Y4ScSiTe5 (C2/m)

This crystal was modelled from Sc5SiTe5 (C2/m) by replacing 80% of the Sc by Y in an ordered pattern.

Method
r2SCAN: meta-GGA DFT (our DFT code), gave the structure
PBEsol: plane-wave DFT (our DFT code), relaxed for itself
MACE-MPA-0: machine-learned potential, relaxed for itself

Computing times, on virtual CPUs of a shared AMD EPYC server
Method | k-points | One run
r2SCAN (our DFT code) | 7×7×5 | 91 s on 2 CPUs
r2SCAN (VASP) | 7×7×5 | not given
PBEsol (our DFT code) | 7×7×5 | 1.8 min on 1 CPU
r2SCAN+SOC (our DFT code) | 7×7×5 | 3 min on 6 CPUs
HSE06 (our DFT code) | 7×7×5 | 89 s on 16 CPUs
MACE-MPA-0 | n/a | under 1 s on 1 CPU
One run is the wall time to compute the 11-atom cell from scratch, at fixed geometry with those k-points, plus any analysis of its bands, orbitals and charges, which differs between methods.

The density of states is a broadened average over interpolated bands, and can be 20% or more from the value at the Fermi level itself.

Structure
The crystal is monoclinic, C2/m (No. 12), with a = 13.484 Å, b = 6.078 Å, c = 8.562 Å, β = 108.8°. Its sites are Si 2b (0, 1/2, 0); Sc 2a (0, 0, 0); Y 4i (0.3437, 0, 0.159), 4i (0.6580, 0, 0.317); Te 2d (0, 1/2, 1/2), 4i (0.1594, 0, 0.829), 4i (0.1673, 0, 0.328).

Properties
Formation energy (eV/atom): r2SCAN gives −1.502, PBEsol gives −1.297, MACE-MPA-0 gives −1.298
Volume per atom (Å³): r2SCAN gives 30.19, PBEsol gives 28.70, MACE-MPA-0 gives 30.42
Bulk modulus (GPa): MACE-MPA-0 gives 47
Density of states within 0.4 eV of E_F (states/eV per atom): r2SCAN gives 0.25, PBEsol gives 0.24

It has no band gap in r2SCAN, and the states at the Fermi level are mainly Y d and Sc d. It has none in HSE06 either.

Stability
At 0 K, MACE-MPA-0 finds no imaginary vibration at the zone centre. Its r2SCAN energy of mixing from Sc5SiTe5 and Y5SiTe5 in the C2/m structure is +22 meV/atom.